Relaxed structures: Mg2Ge

Biaxial strain was applied to Mg2Ge in the (111) plane. Positive strain is tensile. The atoms and the rest of the lattice relaxed, so that the only stress is the imposed one.

Mg2Ge (Fm-3m), relaxed in vdW-DF2 (VASP):
{"group": "Fm-3m", "cell": {"a": 6.489}, "sites": [["Ge", "4a", 0, 0, 0], ["Mg", "8c", 0.25, 0.25, 0.25]]}

Mg2Ge (Fm-3m), relaxed in optB88-vdW (SIESTA):
{"group": "Fm-3m", "cell": {"a": 6.42}, "sites": [["Ge", "4a", 0, 0, 0], ["Mg", "8c", 0.25, 0.25, 0.25]]}

Mg2Ge (Fm-3m), -1% biaxial strain in the (111) plane, relaxed in HSE06 (VASP):
{"group": "R-3m", "cell": {"a": 4.467, "c": 11.174}, "sites": [["Ge", "3a", 0, 0, 0], ["Mg", "6c", 0, 0, 0.2496]]}

Mg2Ge (Fm-3m), +1% biaxial strain in the (111) plane, relaxed in HSE06 (VASP):
{"group": "R-3m", "cell": {"a": 4.557, "c": 11.004}, "sites": [["Ge", "3a", 0, 0, 0], ["Mg", "6c", 0, 0, 0.2503]]}

Mg2Ge (Fm-3m), +1% biaxial strain in the (111) plane, relaxed in PBEsol (VASP):
{"group": "R-3m", "cell": {"a": 4.541, "c": 10.968}, "sites": [["Ge", "3a", 0, 0, 0], ["Mg", "6c", 0, 0, 0.2504]]}

Mg2Ge (Fm-3m), +1% biaxial strain in the (111) plane, relaxed in r2SCAN (VASP):
{"group": "R-3m", "cell": {"a": 4.538, "c": 10.965}, "sites": [["Ge", "3a", 0, 0, 0], ["Mg", "6c", 0, 0, 0.2503]]}

Mg2Ge (Fm-3m), +1% biaxial strain in the (111) plane, relaxed in vdW-DF2 (VASP):
{"group": "R-3m", "cell": {"a": 4.635, "c": 11.196}, "sites": [["Ge", "3a", 0, 0, 0], ["Mg", "6c", 0, 0, 0.2503]]}

Mg2Ge (Fm-3m), +1% biaxial strain in the (111) plane, relaxed in SCAN (GPAW):
{"group": "R-3m", "cell": {"a": 4.546, "c": 10.981}, "sites": [["Ge", "3a", 0, 0, 0], ["Mg", "6c", 0, 0, 0.2503]]}

Mg2Ge (Fm-3m), +1% biaxial strain in the (111) plane, relaxed in optB88-vdW (SIESTA):
{"group": "R-3m", "cell": {"a": 4.585, "c": 11.072}, "sites": [["Ge", "3a", 0, 0, 0], ["Mg", "6c", 0, 0, 0.2503]]}

Mg2Ge (Fm-3m), +2% biaxial strain in the (111) plane, relaxed in HSE06 (VASP):
{"group": "R-3m", "cell": {"a": 4.602, "c": 10.956}, "sites": [["Ge", "3a", 0, 0, 0], ["Mg", "6c", 0, 0, 0.2507]]}

Mg2Ge (Fm-3m), +2% biaxial strain in the (111) plane, relaxed in PBEsol (VASP):
{"group": "R-3m", "cell": {"a": 4.586, "c": 10.919}, "sites": [["Ge", "3a", 0, 0, 0], ["Mg", "6c", 0, 0, 0.2509]]}

Mg2Ge (Fm-3m), +2% biaxial strain in the (111) plane, relaxed in r2SCAN (VASP):
{"group": "R-3m", "cell": {"a": 4.583, "c": 10.925}, "sites": [["Ge", "3a", 0, 0, 0], ["Mg", "6c", 0, 0, 0.2506]]}

Mg2Ge (Fm-3m), +2% biaxial strain in the (111) plane, relaxed in vdW-DF2 (VASP):
{"group": "R-3m", "cell": {"a": 4.681, "c": 11.156}, "sites": [["Ge", "3a", 0, 0, 0], ["Mg", "6c", 0, 0, 0.2505]]}

Mg2Ge (Fm-3m), +2% biaxial strain in the (111) plane, relaxed in SCAN (GPAW):
{"group": "R-3m", "cell": {"a": 4.591, "c": 10.94}, "sites": [["Ge", "3a", 0, 0, 0], ["Mg", "6c", 0, 0, 0.2506]]}

Mg2Ge (Fm-3m), +2% biaxial strain in the (111) plane, relaxed in optB88-vdW (SIESTA):
{"group": "R-3m", "cell": {"a": 4.631, "c": 11.026}, "sites": [["Ge", "3a", 0, 0, 0], ["Mg", "6c", 0, 0, 0.2506]]}

Mg2Ge (Fm-3m), +2% biaxial strain in the (111) plane, other dimensions held, relaxed in HSE06 (VASP):
{"group": "R-3m", "cell": {"a": 4.602, "c": 11.051}, "sites": [["Ge", "3a", 0, 0, 0], ["Mg", "6c", 0, 0, 0.2504]]}

Mg2Ge (Fm-3m), +2% biaxial strain in the (111) plane, other dimensions held, relaxed in PBEsol (VASP):
{"group": "R-3m", "cell": {"a": 4.586, "c": 11.014}, "sites": [["Ge", "3a", 0, 0, 0], ["Mg", "6c", 0, 0, 0.2505]]}

Mg2Ge (Fm-3m), +2% biaxial strain in the (111) plane, other dimensions held, relaxed in r2SCAN (VASP):
{"group": "R-3m", "cell": {"a": 4.583, "c": 11.006}, "sites": [["Ge", "3a", 0, 0, 0], ["Mg", "6c", 0, 0, 0.2504]]}

Mg2Ge (Fm-3m), +2% biaxial strain in the (111) plane, other dimensions held, relaxed in vdW-DF2 (VASP):
{"group": "R-3m", "cell": {"a": 4.681, "c": 11.24}, "sites": [["Ge", "3a", 0, 0, 0], ["Mg", "6c", 0, 0, 0.2503]]}

Mg2Ge (Fm-3m), +2% biaxial strain in the (111) plane, other dimensions held, relaxed in SCAN (GPAW):
{"group": "R-3m", "cell": {"a": 4.591, "c": 11.025}, "sites": [["Ge", "3a", 0, 0, 0], ["Mg", "6c", 0, 0, 0.2504]]}

Mg2Ge (Fm-3m), +2% biaxial strain in the (111) plane, other dimensions held, relaxed in optB88-vdW (SIESTA):
{"group": "R-3m", "cell": {"a": 4.631, "c": 11.121}, "sites": [["Ge", "3a", 0, 0, 0], ["Mg", "6c", 0, 0, 0.2505]]}
